Relaxed structures: RbCa2Cl5

Films of RbCa2Cl5 with (100) faces were cut to different thicknesses. Each has the bulk's composition, and bare surfaces. Indices refer to the conventional cell of the ordered crystal (Immm). The in-plane lattice was held at the bulk's, and all atoms relaxed.

RbCa2Cl5 (Immm), relaxed in PBEsol:
{"group": "Immm", "cell": {"a": 4.197, "b": 6.918, "c": 14.5}, "sites": [["Ca", "4j", 0, 0.5, 0.1845], ["Cl", "2d", 0, 0.5, 0], ["Cl", "8l", 0, 0.2598, 0.3426], ["Rb", "2a", 0, 0, 0]]}

The (100) surface of RbCa2Cl5 (Immm), 4.2 Å film, relaxed in HSE06:
16
Lattice="14.7813 0 0 0 7.0198 0 0 0 15.0983" pbc="T T F"
Rb 0 0 5.849
Cl 2.871 1.707 5.994
Cl 11.91 1.707 5.994
Cl 2.871 5.313 5.994
Cl 11.91 5.313 5.994
Cl 7.391 0 6.781
Ca 4.646 0 7.15
Ca 10.136 0 7.15
Ca 2.745 3.51 7.948
Ca 12.036 3.51 7.948
Cl 0 3.51 8.317
Cl 4.52 1.803 9.104
Cl 10.262 1.803 9.104
Cl 4.52 5.216 9.104
Cl 10.262 5.216 9.104
Rb 7.391 3.51 9.249

The (100) surface of RbCa2Cl5 (Immm), 4.2 Å film, relaxed in PBEsol:
16
Lattice="14.5003 0 0 0 6.9175 0 0 0 15.0983" pbc="T T F"
Rb 0 0 5.937
Cl 2.804 1.688 6.004
Cl 11.697 1.688 6.004
Cl 2.804 5.229 6.004
Cl 11.697 5.229 6.004
Cl 7.25 0 6.791
Ca 4.553 0 7.145
Ca 9.947 0 7.145
Ca 2.697 3.459 7.954
Ca 11.804 3.459 7.954
Cl 0 3.459 8.308
Cl 4.447 1.771 9.094
Cl 10.054 1.771 9.094
Cl 4.447 5.147 9.094
Cl 10.054 5.147 9.094
Rb 7.25 3.459 9.161

The (100) surface of RbCa2Cl5 (Immm), 4.2 Å film, relaxed in r2SCAN:
16
Lattice="14.6744 0 0 0 7.0047 0 0 0 15.0983" pbc="T T F"
Rb 0 0 5.901
Cl 2.852 1.709 5.987
Cl 11.822 1.709 5.987
Cl 2.852 5.296 5.987
Cl 11.822 5.296 5.987
Cl 7.337 0 6.826
Ca 4.605 0 7.152
Ca 10.069 0 7.152
Ca 2.732 3.502 7.946
Ca 11.942 3.502 7.946
Cl 0 3.502 8.272
Cl 4.485 1.793 9.111
Cl 10.189 1.793 9.111
Cl 4.485 5.211 9.111
Cl 10.189 5.211 9.111
Rb 7.337 3.502 9.197

The (100) surface of RbCa2Cl5 (Immm), 6.3 Å film, relaxed in HSE06:
24
Lattice="14.7813 0 0 0 7.0198 0 0 0 17.1966" pbc="T T F"
Cl 7.391 0 5.565
Rb 7.391 3.51 6.432
Cl 2.857 1.756 6.504
Cl 11.924 1.756 6.504
Cl 2.857 5.263 6.504
Cl 11.924 5.263 6.504
Ca 4.771 0 6.69
Ca 10.01 0 6.69
Rb 0 0 8.598
Cl 5.611 1.77 8.598
Cl 9.171 1.77 8.598
Cl 0 3.51 8.598
Ca 2.762 3.51 8.598
Ca 12.019 3.51 8.598
Cl 5.611 5.25 8.598
Cl 9.171 5.25 8.598
Ca 4.771 0 10.507
Ca 10.01 0 10.507
Cl 2.857 1.756 10.693
Cl 11.924 1.756 10.693
Cl 2.857 5.263 10.693
Cl 11.924 5.263 10.693
Rb 7.391 3.51 10.764
Cl 7.391 0 11.632

The (100) surface of RbCa2Cl5 (Immm), 6.3 Å film, relaxed in PBEsol:
24
Lattice="14.5003 0 0 0 6.9175 0 0 0 17.1966" pbc="T T F"
Cl 7.25 0 5.624
Cl 2.761 1.732 6.517
Cl 11.739 1.732 6.517
Rb 7.25 3.459 6.465
Cl 2.761 5.186 6.517
Cl 11.739 5.186 6.517
Ca 4.659 0 6.707
Ca 9.842 0 6.707
Rb 0 0 8.598
Cl 5.486 1.759 8.598
Cl 9.015 1.759 8.598
Cl 0 3.459 8.598
Ca 2.735 3.459 8.598
Ca 11.765 3.459 8.598
Cl 5.486 5.158 8.598
Cl 9.015 5.158 8.598
Ca 4.659 0 10.49
Ca 9.842 0 10.49
Cl 2.761 1.732 10.68
Cl 11.739 1.732 10.68
Rb 7.25 3.459 10.732
Cl 2.761 5.186 10.68
Cl 11.739 5.186 10.68
Cl 7.25 0 11.573

The (100) surface of RbCa2Cl5 (Immm), 6.3 Å film, relaxed in r2SCAN:
24
Lattice="14.6744 0 0 0 7.0047 0 0 0 17.1966" pbc="T T F"
Cl 7.337 0 5.601
Rb 7.337 3.502 6.437
Cl 2.8 1.749 6.509
Cl 11.874 1.749 6.509
Cl 2.8 5.255 6.509
Cl 11.874 5.255 6.509
Ca 4.717 0 6.693
Ca 9.957 0 6.693
Rb 0 0 8.598
Cl 5.558 1.774 8.598
Cl 9.116 1.774 8.598
Cl 0 3.502 8.598
Ca 2.753 3.502 8.598
Ca 11.921 3.502 8.598
Cl 5.558 5.231 8.598
Cl 9.116 5.231 8.598
Ca 4.717 0 10.503
Ca 9.957 0 10.503
Cl 2.8 1.749 10.688
Cl 11.874 1.749 10.688
Cl 2.8 5.255 10.688
Cl 11.874 5.255 10.688
Rb 7.337 3.502 10.76
Cl 7.337 0 11.596

The (100) surface of RbCa2Cl5 (Immm), 8.4 Å film, relaxed in HSE06:
32
Lattice="14.7813 0 0 0 7.0198 0 0 0 19.2949" pbc="T T F"
Cl 7.391 0 6.012
Cl 2.963 1.752 6.193
Cl 11.818 1.752 6.193
Cl 2.963 5.268 6.193
Cl 11.818 5.268 6.193
Rb 0 0 6.531
Ca 4.784 0 6.946
Ca 9.997 0 6.946
Rb 7.391 3.51 7.257
Cl 0 3.51 7.76
Ca 2.709 3.51 8.247
Ca 12.072 3.51 8.247
Cl 5.214 1.794 8.91
Cl 9.567 1.794 8.91
Cl 5.214 5.226 8.91
Cl 9.567 5.226 8.91
Cl 2.177 1.716 10.385
Cl 12.605 1.716 10.385
Cl 2.177 5.304 10.385
Cl 12.605 5.304 10.385
Ca 4.682 0 11.048
Ca 10.1 0 11.048
Cl 7.391 0 11.535
Rb 0 0 12.037
Ca 2.606 3.51 12.349
Ca 12.175 3.51 12.349
Rb 7.391 3.51 12.764
Cl 4.427 1.758 13.102
Cl 10.354 1.758 13.102
Cl 4.427 5.262 13.102
Cl 10.354 5.262 13.102
Cl 0 3.51 13.283

The (100) surface of RbCa2Cl5 (Immm), 8.4 Å film, relaxed in PBEsol:
32
Lattice="14.5003 0 0 0 6.9175 0 0 0 19.2949" pbc="T T F"
Cl 7.25 0 6.048
Cl 2.863 1.731 6.23
Cl 11.638 1.731 6.23
Cl 2.863 5.187 6.23
Cl 11.638 5.187 6.23
Rb 0 0 6.655
Ca 4.674 0 6.959
Ca 9.827 0 6.959
Rb 7.25 3.459 7.232
Cl 0 3.459 7.859
Ca 2.691 3.459 8.285
Ca 11.81 3.459 8.285
Cl 5.112 1.781 8.899
Cl 9.388 1.781 8.899
Cl 5.112 5.136 8.899
Cl 9.388 5.136 8.899
Cl 2.138 1.678 10.396
Cl 12.363 1.678 10.396
Cl 2.138 5.24 10.396
Cl 12.363 5.24 10.396
Ca 4.56 0 11.01
Ca 9.941 0 11.01
Cl 7.25 0 11.436
Rb 0 0 12.062
Ca 2.576 3.459 12.336
Ca 11.924 3.459 12.336
Rb 7.25 3.459 12.64
Cl 4.388 1.728 13.065
Cl 10.113 1.728 13.065
Cl 4.388 5.19 13.065
Cl 10.113 5.19 13.065
Cl 0 3.459 13.247

The (100) surface of RbCa2Cl5 (Immm), 8.4 Å film, relaxed in r2SCAN:
32
Lattice="14.6744 0 0 0 7.0047 0 0 0 19.2949" pbc="T T F"
Cl 7.337 0 6.038
Cl 2.93 1.748 6.215
Cl 11.745 1.748 6.215
Cl 2.93 5.257 6.215
Cl 11.745 5.257 6.215
Rb 0 0 6.694
Ca 4.746 0 6.967
Ca 9.929 0 6.967
Rb 7.337 3.502 7.185
Cl 0 3.502 7.798
Ca 2.71 3.502 8.267
Ca 11.965 3.502 8.267
Cl 5.197 1.801 8.921
Cl 9.478 1.801 8.921
Cl 5.197 5.204 8.921
Cl 9.478 5.204 8.921
Cl 2.14 1.701 10.374
Cl 12.534 1.701 10.374
Cl 2.14 5.303 10.374
Cl 12.534 5.303 10.374
Ca 4.628 0 11.028
Ca 10.047 0 11.028
Cl 7.337 0 11.496
Rb 0 0 12.11
Ca 2.592 3.502 12.328
Ca 12.083 3.502 12.328
Rb 7.337 3.502 12.601
Cl 4.408 1.755 13.08
Cl 10.267 1.755 13.08
Cl 4.408 5.25 13.08
Cl 10.267 5.25 13.08
Cl 0 3.502 13.257

The (100) surface of RbCa2Cl5 (Immm), 10.5 Å film, relaxed in HSE06:
40
Lattice="14.7813 0 0 0 7.0198 0 0 0 21.3932" pbc="T T F"
Cl 7.391 0 5.714
Cl 2.781 1.764 6.276
Cl 12 1.764 6.276
Cl 2.781 5.256 6.276
Cl 12 5.256 6.276
Rb 7.391 3.51 6.648
Ca 4.691 0 6.679
Ca 10.09 0 6.679
Rb 0 0 6.989
Cl 0 3.51 8.206
Ca 2.727 3.51 8.456
Ca 12.054 3.51 8.456
Cl 5.279 1.821 8.582
Cl 9.503 1.821 8.582
Cl 5.279 5.199 8.582
Cl 9.503 5.199 8.582
Ca 4.703 0 10.697
Cl 7.391 0 10.697
Ca 10.079 0 10.697
Cl 2.538 1.769 10.697
Cl 12.243 1.769 10.697
Rb 7.391 3.51 10.697
Cl 2.538 5.251 10.697
Cl 12.243 5.251 10.697
Cl 5.279 1.821 12.812
Cl 9.503 1.821 12.812
Cl 5.279 5.199 12.812
Cl 9.503 5.199 12.812
Ca 2.727 3.51 12.937
Ca 12.054 3.51 12.937
Cl 0 3.51 13.188
Rb 0 0 14.404
Ca 4.691 0 14.714
Ca 10.09 0 14.714
Rb 7.391 3.51 14.746
Cl 2.781 1.764 15.117
Cl 12 1.764 15.117
Cl 2.781 5.256 15.117
Cl 12 5.256 15.117
Cl 7.391 0 15.68

The (100) surface of RbCa2Cl5 (Immm), 10.5 Å film, relaxed in PBEsol:
40
Lattice="14.5003 0 0 0 6.9175 0 0 0 21.3932" pbc="T T F"
Cl 7.25 0 5.803
Cl 2.694 1.74 6.346
Cl 11.807 1.74 6.346
Cl 2.694 5.178 6.346
Cl 11.807 5.178 6.346
Ca 4.59 0 6.732
Ca 9.911 0 6.732
Rb 7.25 3.459 6.706
Rb 0 0 7.224
Cl 0 3.459 8.27
Ca 2.697 3.459 8.496
Ca 11.803 3.459 8.496
Cl 5.181 1.804 8.622
Cl 9.319 1.804 8.622
Cl 5.181 5.114 8.622
Cl 9.319 5.114 8.622
Ca 4.592 0 10.697
Cl 7.25 0 10.697
Ca 9.909 0 10.697
Cl 2.45 1.731 10.697
Cl 12.05 1.731 10.697
Rb 7.25 3.459 10.697
Cl 2.45 5.186 10.697
Cl 12.05 5.186 10.697
Cl 5.181 1.804 12.772
Cl 9.319 1.804 12.772
Cl 5.181 5.114 12.772
Cl 9.319 5.114 12.772
Ca 2.697 3.459 12.897
Ca 11.803 3.459 12.897
Cl 0 3.459 13.124
Rb 0 0 14.169
Ca 4.59 0 14.661
Ca 9.911 0 14.661
Rb 7.25 3.459 14.687
Cl 2.694 1.74 15.047
Cl 11.807 1.74 15.047
Cl 2.694 5.178 15.047
Cl 11.807 5.178 15.047
Cl 7.25 0 15.59

The (100) surface of RbCa2Cl5 (Immm), 10.5 Å film, relaxed in r2SCAN:
40
Lattice="14.6744 0 0 0 7.0047 0 0 0 21.3932" pbc="T T F"
Cl 7.337 0 5.775
Cl 2.724 1.755 6.325
Cl 11.95 1.755 6.325
Cl 2.724 5.249 6.325
Cl 11.95 5.249 6.325
Ca 4.641 0 6.703
Ca 10.033 0 6.703
Rb 7.337 3.502 6.662
Rb 0 0 7.298
Cl 0 3.502 8.276
Ca 2.724 3.502 8.478
Ca 11.95 3.502 8.478
Cl 5.246 1.822 8.606
Cl 9.429 1.822 8.606
Cl 5.246 5.182 8.606
Cl 9.429 5.182 8.606
Ca 4.657 0 10.697
Cl 7.337 0 10.697
Ca 10.018 0 10.697
Cl 2.479 1.749 10.697
Cl 12.195 1.749 10.697
Rb 7.337 3.502 10.697
Cl 2.479 5.256 10.697
Cl 12.195 5.256 10.697
Cl 5.246 1.822 12.788
Cl 9.429 1.822 12.788
Cl 5.246 5.182 12.788
Cl 9.429 5.182 12.788
Ca 2.724 3.502 12.915
Ca 11.95 3.502 12.915
Cl 0 3.502 13.117
Rb 0 0 14.096
Ca 4.641 0 14.69
Ca 10.033 0 14.69
Rb 7.337 3.502 14.731
Cl 2.724 1.755 15.068
Cl 11.95 1.755 15.068
Cl 2.724 5.249 15.068
Cl 11.95 5.249 15.068
Cl 7.337 0 15.618
